Monoclinic SrCaLa2Ag2Te6 from first principles

This crystal was derived from CaLaAgTe3 (P21/m) by replacing 50% of the Ca by Sr in an ordered pattern.

How was it computed?
r2SCAN: meta-GGA DFT (VASP), gave the structure
HSE06: hybrid DFT (VASP), at the r2SCAN geometry
PBEsol: plane-wave DFT (VASP), relaxed for itself

Computing times, on virtual CPUs of a shared Intel Xeon server
Method | k-points | One run
r2SCAN (VASP) | 3×6×3 | 3.9 min on 8 CPUs
PBEsol (VASP) | 3×6×3 | 5.3 min on 2 CPUs
TM (VASP) | 3×6×3 | 10 min on 16 CPUs
r2SCANh (VASP) | 2×3×2 | 3.5 min on 12 CPUs
HSE06 (VASP) | 2×3×2 | 3.5 min on 12 CPUs
One run is the wall time to compute the 12-atom cell from scratch, at fixed geometry with those k-points, plus any analysis of its bands, orbitals and charges, which differs between methods.

Spin-orbit coupling is left out of the properties listed below, though the crystal holds Te.

Where are the atoms?
The crystal is monoclinic (Pm). Its primitive cell in extended XYZ format, in Å:
12
Lattice="9.2344 0 0.0484 0 4.4091 0 -2.1161 0 9.6972" pbc="T T T"
Sr 4.711 3.307 6.518
Ca 2.365 1.102 3.213
Ag 0.596 3.307 0.77
Ag 6.592 1.102 8.998
Te 0.034 3.307 3.561
Te 7.143 1.102 6.185
Te 4.67 3.307 3.239
Te 2.315 1.102 6.379
Te 7.011 3.307 0.109
Te 0.171 1.102 9.708
La 0.097 3.307 7.187
La 7.005 1.102 2.608

What does the calculation predict?
Property | r2SCAN | HSE06 | PBEsol
Band gap (eV) | 1.11 | 1.42 | 0.62
Formation energy (eV/atom) | −1.467 | n/a | −1.236
Volume per atom (Å³) | 32.94 | n/a | 31.26
Bulk modulus (GPa) | 38 | n/a | 39
Harmonic-mean electron mass (m_e) | 0.432 | n/a | n/a

In r2SCAN the gap is indirect; the valence edge is mainly Te p. PBEsol in the program GPAW has no result, as it didn't converge within the allowed steps. LDA in the program GPAW has no result, as it didn't converge within the allowed steps.

What is known of its stability?
At 0 K, PBEsol finds no imaginary vibration at the zone centre.